Relaxed structures: K2BC3N3

Films of K2BC3N3 with (010) faces were cut to different thicknesses. Each has the bulk's composition, and bare surfaces. The in-plane lattice was held at the bulk's, and all atoms relaxed.

K2BC3N3 (Fdd2), relaxed in r2SCAN+rVV10:
{"group": "Fdd2", "cell": {"a": 10.589, "b": 13.208, "c": 8.9}, "sites": [["B", "8a", 0, 0, 0.708], ["C", "8a", 0, 0, 0.8765], ["C", "16b", 0.1018, 0.0566, 0.6253], ["K", "16b", 0.084, 0.2944, 0.5009], ["N", "8a", 0, 0, 0.0089], ["N", "16b", 0.0652, 0.349, 0.8141]]}

The (010) surface of K2BC3N3 (Fdd2), 6.6 Å film, relaxed in HSE06:
18
Lattice="7.0474 -0.0228 0 -1.2383 6.9378 0 0 0 18.9514" pbc="T T F"
N 0.428 6.124 6.675
C 1.474 0.23 7.161
K 5.91 3.916 7.208
C 2.22 2.665 7.735
N 3.044 3.496 7.659
B 1.222 1.545 7.866
K 2.876 6.18 8.489
C -0.052 1.646 8.657
N 5.962 1.678 9.212
N 5.343 5.147 9.739
C -0.671 5.115 10.294
K 3.495 2.711 10.462
B 0.603 5.014 11.086
C 1.601 6.134 11.217
N 3.663 0.027 11.292
K 6.529 0.447 11.744
C 0.855 3.699 11.79
N 1.047 2.655 12.276

The (010) surface of K2BC3N3 (Fdd2), 6.6 Å film, relaxed in PBEsol:
18
Lattice="6.9615 0 0 -1.2011 6.8571 0 0 0 18.9514" pbc="T T F"
N 0.445 6.02 6.715
C 1.459 0.216 7.211
K 5.85 3.877 7.239
N 3.046 3.487 7.667
C 2.213 2.65 7.764
B 1.22 1.53 7.919
K 2.858 6.134 8.503
C -0.055 1.638 8.707
N 5.856 1.698 9.256
N 5.255 5.126 9.695
C -0.656 5.066 10.245
K 3.459 2.706 10.448
B 0.619 4.958 11.032
C 1.612 6.079 11.187
N 3.646 0.058 11.285
K 6.45 0.448 11.712
C 0.858 3.645 11.74
N 1.046 2.591 12.236

The (010) surface of K2BC3N3 (Fdd2), 6.6 Å film, relaxed in r2SCAN:
18
Lattice="6.9747 -0.0055 0 -1.2088 6.8692 0 0 0 18.9514" pbc="T T F"
N 0.451 6.047 6.696
C 1.459 0.213 7.207
K 5.861 3.87 7.213
N 3.03 3.478 7.665
C 2.206 2.643 7.769
B 1.218 1.519 7.93
K 2.871 6.175 8.479
C -0.056 1.633 8.716
N 5.873 1.698 9.26
N 5.269 5.133 9.692
C -0.661 5.067 10.236
K 3.476 2.74 10.472
B 0.614 4.953 11.022
C 1.602 6.078 11.183
N 3.635 0.043 11.286
K 6.465 0.436 11.738
C 0.855 3.648 11.744
N 1.055 2.612 12.256

The (010) surface of K2BC3N3 (Fdd2), 6.6 Å film, relaxed in r2SCAN+rVV10:
18
Lattice="6.9114 0.0104 0 -1.1822 6.8096 0 0 0 18.9514" pbc="T T F"
N 0.458 5.985 6.689
C 1.442 0.203 7.217
K 5.818 3.834 7.204
N 3.017 3.466 7.665
C 2.197 2.629 7.781
B 1.215 1.501 7.956
K 2.862 6.159 8.475
C -0.054 1.619 8.749
N 5.813 1.707 9.294
N 5.222 5.111 9.657
C -0.645 5.024 10.202
K 3.453 2.754 10.476
B 0.623 4.906 10.996
C 1.606 6.034 11.171
N 3.608 0.061 11.287
K 6.409 0.429 11.747
C 0.851 3.608 11.734
N 1.049 2.58 12.262

The (010) surface of K2BC3N3 (Fdd2), 10.0 Å film, relaxed in HSE06:
27
Lattice="7.0474 -0.0228 0 -1.2383 6.9378 0 0 0 22.2734" pbc="T T F"
N 0.447 6.129 6.659
C 1.507 0.245 7.129
K 5.937 3.922 7.209
N 3.078 3.519 7.633
C 2.258 2.684 7.706
B 1.259 1.564 7.824
K 2.917 6.225 8.414
C -0.011 1.647 8.622
N 5.999 1.659 9.171
N 5.293 5.106 9.807
C -0.744 4.997 10.383
K 3.587 2.778 10.474
B 0.555 4.867 11.137
C 1.519 6.014 11.137
N 2.274 6.913 11.137
K 6.26 0.532 11.8
C 0.907 3.61 11.891
N 1.212 2.637 12.467
N 4.742 2.714 13.102
C 4.528 3.731 13.651
K 2.724 0.489 13.86
B 4.227 4.968 14.45
N 0.031 0.181 14.641
C 5.159 6.145 14.568
K -0.066 3.067 15.064
C 2.886 4.984 15.145
N 1.817 4.978 15.615

The (010) surface of K2BC3N3 (Fdd2), 10.0 Å film, relaxed in PBEsol:
27
Lattice="6.9615 0 0 -1.2011 6.8571 0 0 0 22.2734" pbc="T T F"
N 0.464 6.033 6.728
C 1.492 0.241 7.204
K 5.872 3.897 7.273
N 3.074 3.525 7.664
C 2.247 2.683 7.758
B 1.255 1.56 7.901
K 2.899 6.187 8.454
C -0.018 1.645 8.692
N 5.886 1.679 9.232
N 5.196 5.083 9.801
C -0.747 4.935 10.383
K 3.537 2.763 10.481
B 0.55 4.799 11.137
C 1.514 5.946 11.137
N 2.277 6.854 11.137
K 6.192 0.532 11.793
C 0.908 3.545 11.89
N 1.23 2.567 12.473
N 4.72 2.659 13.042
C 4.504 3.694 13.582
K 2.714 0.495 13.82
B 4.2 4.934 14.373
C 5.135 6.105 14.515
N 0.062 0.208 14.609
K -0.055 3.028 15.001
C 2.86 4.939 15.069
N 1.781 4.927 15.546

The (010) surface of K2BC3N3 (Fdd2), 10.0 Å film, relaxed in r2SCAN:
27
Lattice="6.9747 -0.0055 0 -1.2088 6.8692 0 0 0 22.2734" pbc="T T F"
N 0.476 6.053 6.702
C 1.494 0.232 7.193
K 5.876 3.894 7.243
N 3.054 3.514 7.652
C 2.236 2.672 7.752
B 1.251 1.544 7.9
K 2.913 6.218 8.431
C -0.025 1.637 8.685
N 5.896 1.68 9.215
N 5.223 5.091 9.794
C -0.742 4.944 10.376
K 3.535 2.788 10.486
B 0.551 4.81 11.137
C 1.516 5.958 11.137
N 2.274 6.861 11.137
K 6.228 0.526 11.787
C 0.907 3.56 11.898
N 1.23 2.591 12.48
N 4.73 2.661 13.059
C 4.5 3.689 13.589
K 2.739 0.51 13.842
B 4.187 4.931 14.373
C 5.129 6.096 14.522
N 0.051 0.182 14.621
K -0.061 3.028 15.03
C 2.853 4.944 15.08
N 1.788 4.95 15.572

The (010) surface of K2BC3N3 (Fdd2), 10.0 Å film, relaxed in r2SCAN+rVV10:
27
Lattice="6.9114 0.0104 0 -1.1822 6.8096 0 0 0 22.2734" pbc="T T F"
N 0.488 5.986 6.714
C 1.48 0.218 7.22
K 5.829 3.862 7.251
N 3.036 3.503 7.659
C 2.224 2.658 7.772
B 1.248 1.525 7.939
K 2.91 6.2 8.442
C -0.027 1.624 8.725
N 5.829 1.692 9.25
N 5.174 5.068 9.779
C -0.731 4.901 10.366
K 3.494 2.791 10.49
N 3.46 0.011 11.137
B 0.556 4.77 11.137
C 1.52 5.918 11.137
K 6.193 0.523 11.783
C 0.907 3.525 11.907
N 1.234 2.56 12.495
N 4.707 2.634 13.023
C 4.469 3.664 13.549
K 2.741 0.526 13.831
B 4.151 4.902 14.334
C 5.099 6.06 14.502
N 0.062 0.185 14.614
K -0.067 2.998 15.023
C 2.824 4.906 15.054
N 1.766 4.913 15.559

The (010) surface of K2BC3N3 (Fdd2), 13.3 Å film, relaxed in HSE06:
36
Lattice="7.0474 -0.0228 0 -1.2383 6.9378 0 0 0 25.5955" pbc="T T F"
N 0.448 6.146 6.627
C 1.506 0.26 7.099
K 5.935 3.941 7.18
N 3.082 3.531 7.614
C 2.261 2.697 7.684
B 1.259 1.579 7.796
K 2.914 6.237 8.385
C -0.015 1.665 8.588
N 5.993 1.682 9.133
N 5.296 5.123 9.777
C -0.735 5.018 10.345
K 3.592 2.794 10.463
N 3.528 -0.007 11.108
B 0.566 4.888 11.094
C 1.53 6.035 11.105
K 6.291 0.549 11.735
C 0.904 3.633 11.857
N 1.196 2.657 12.433
N 4.719 2.646 13.162
C 4.427 3.621 13.739
K 2.767 0.561 13.861
N 0.004 0.004 14.487
B 4.09 4.877 14.502
C 5.054 6.024 14.49
K 0.068 2.806 15.133
C 2.789 5.007 15.25
N 1.773 5.134 15.818
N 2.469 1.693 16.462
C 3.509 1.654 17.007
K -0.61 6.248 17.21
B 4.782 1.567 17.8
C 5.784 2.686 17.911
N -0.442 3.542 17.981
K 2.412 3.952 18.416
C 5.03 0.249 18.496
N 3.971 6.134 18.969

The (010) surface of K2BC3N3 (Fdd2), 13.3 Å film, relaxed in PBEsol:
36
Lattice="6.9615 0 0 -1.2011 6.8571 0 0 0 25.5955" pbc="T T F"
N 0.468 6.045 6.72
C 1.494 0.251 7.201
K 5.875 3.91 7.266
N 3.085 3.529 7.674
C 2.256 2.688 7.765
B 1.26 1.568 7.901
K 2.899 6.194 8.448
C -0.017 1.661 8.685
N 5.886 1.706 9.22
N 5.205 5.105 9.791
C -0.731 4.963 10.363
K 3.552 2.782 10.501
N 3.504 0.017 11.132
B 0.568 4.825 11.11
C 1.534 5.971 11.126
K 6.225 0.554 11.754
C 0.907 3.571 11.871
N 1.212 2.588 12.454
N 4.692 2.588 13.142
C 4.388 3.571 13.724
K 2.744 0.554 13.841
N 0.023 0.017 14.463
B 4.049 4.825 14.485
C 5.015 5.971 14.469
K 0.071 2.782 15.095
C 2.75 4.963 15.232
N 1.724 5.105 15.805
N 2.405 1.706 16.375
C 3.464 1.661 16.91
K -0.582 6.194 17.148
B 4.741 1.568 17.694
C 5.737 2.688 17.83
N -0.396 3.529 17.922
K 2.394 3.91 18.33
C 4.975 0.251 18.394
N 3.948 6.045 18.876

The (010) surface of K2BC3N3 (Fdd2), 13.3 Å film, relaxed in r2SCAN:
36
Lattice="6.9747 -0.0055 0 -1.2088 6.8692 0 0 0 25.5955" pbc="T T F"
N 0.477 6.073 6.687
C 1.495 0.248 7.184
K 5.88 3.912 7.23
N 3.063 3.524 7.658
C 2.243 2.684 7.755
B 1.254 1.558 7.896
K 2.916 6.231 8.415
C -0.026 1.657 8.674
N 5.894 1.707 9.199
N 5.228 5.111 9.778
C -0.73 4.968 10.35
K 3.551 2.802 10.502
N 3.508 0 11.122
B 0.565 4.829 11.104
C 1.534 5.973 11.117
K 6.252 0.539 11.747
C 0.905 3.574 11.866
N 1.214 2.598 12.443
N 4.702 2.595 13.153
C 4.392 3.571 13.73
K 2.764 0.542 13.849
N 0.021 0.003 14.473
B 4.053 4.826 14.491
C 5.022 5.97 14.479
K 0.064 2.805 15.094
C 2.757 4.965 15.245
N 1.741 5.114 15.818
N 2.406 1.71 16.396
C 3.461 1.654 16.922
K -0.572 6.234 17.181
B 4.742 1.556 17.699
C 5.731 2.681 17.841
N -0.425 3.526 17.937
C 4.983 0.246 18.411
K 2.393 3.914 18.365
N 3.964 6.07 18.908

The (010) surface of K2BC3N3 (Fdd2), 13.3 Å film, relaxed in r2SCAN+rVV10:
36
Lattice="6.9114 0.0104 0 -1.1822 6.8096 0 0 0 25.5955" pbc="T T F"
N 0.486 6.011 6.712
C 1.479 0.239 7.224
K 5.836 3.88 7.252
N 3.046 3.515 7.682
C 2.231 2.672 7.792
B 1.25 1.542 7.951
K 2.915 6.218 8.43
C -0.027 1.646 8.731
N 5.828 1.721 9.253
N 5.176 5.092 9.775
C -0.722 4.924 10.352
K 3.516 2.806 10.526
N 3.487 0.012 11.125
B 0.568 4.783 11.113
C 1.54 5.925 11.122
K 6.209 0.533 11.761
C 0.905 3.531 11.879
N 1.221 2.557 12.456
N 4.677 2.562 13.139
C 4.36 3.536 13.716
K 2.753 0.528 13.834
N 0.031 0.007 14.47
B 4.023 4.789 14.482
C 4.995 5.931 14.474
K 0.06 2.8 15.07
C 2.734 4.929 15.244
N 1.721 5.087 15.821
N 2.372 1.716 16.342
C 3.429 1.651 16.864
K -0.541 6.213 17.165
B 4.706 1.548 17.644
C 5.687 2.678 17.804
N -0.41 3.51 17.914
K 2.38 3.875 18.343
C 4.935 0.244 18.371
N 3.942 6.016 18.884
